Crystal record: PdGa2S4 (C2/m)

This crystal was derived from NiGa2S4 (P-3m1) by replacing Ni by Fe, then replacing Fe by Pd.

How was it computed?
Our DFT code relaxed the cell in rVV10, with our DFT code's soft PAW datasets, plane waves to 420 eV, Gaussian smearing of 0.1 eV. That geometry also served for the hybrid HSE06 (our DFT code). A copy was also relaxed with LDA (VASP).

Computing times, on virtual CPUs of a shared AMD EPYC server
Method | k-points | One run
rVV10 (our DFT code) | 12×12×3 | 55 s on 1 CPU
LDA (VASP) | 12×12×3 | not given
TASK (VASP) | 12×12×3 | not given
HSE06 (our DFT code) | 11×11×3 | 95 s on 6 CPUs
MN12-SX (VASP) | 7×7×2 | not given
One run is the wall time to compute the 7-atom cell from scratch, at fixed geometry with those k-points, plus any analysis of its bands, orbitals and charges, which differs between methods.

The relaxed crystal lies within 0.1 Å of the higher symmetry P-3m1. In a test of crystals so near a higher symmetry, about one in twenty had stopped over 1 meV per atom short of its minimum. The formation energy's elemental references include the S8 molecule. HSE06 tends to make a metal's bands too wide and its moments too large, so a GGA is often nearer to measurement. The density of states is a broadened average over interpolated bands, and can be 20% or more from the value at the Fermi level itself. The geometry comes from the rVV10 functional, which tends to make lattice constants too large, by up to about 3%.

Where are the atoms?
The crystal is monoclinic (C2/m). Its primitive cell in fractional coordinates:
a, b, c = 3.752, 3.756, 12.206 Å; α, β, γ = 89.82°, 90°, 119.96°
S 0.3335 0.667 0.1033
S 0.6665 0.333 0.8967
S 0.3321 0.6642 0.6252
S 0.6679 0.3358 0.3748
Pd 0 0 0
Ga 0.3354 0.6708 0.2911
Ga 0.6646 0.3292 0.7089

What is known of its stability?
At 0 K, rVV10 finds no imaginary vibration at the zone centre.

What does the calculation predict?
Formation energy (eV/atom): rVV10 gives −0.598, LDA gives −0.601
Volume per atom (Å³): rVV10 gives 21.29, LDA gives 19.52
Bulk modulus (GPa): rVV10 gives 44
Density of states at E_F (states/eV per atom): rVV10 gives 0.46, HSE06 gives 0.31, LDA gives 0.48
Shear modulus (GPa): rVV10 gives 12
Highest phonon at Γ (cm⁻¹): rVV10 gives 373

It has no band gap in rVV10, and the states at the Fermi level are mainly S p and Pd d. It has none in HSE06 either. r2SCAN+rVV10 in our DFT code has no result, as it relaxes the crystal to another structure.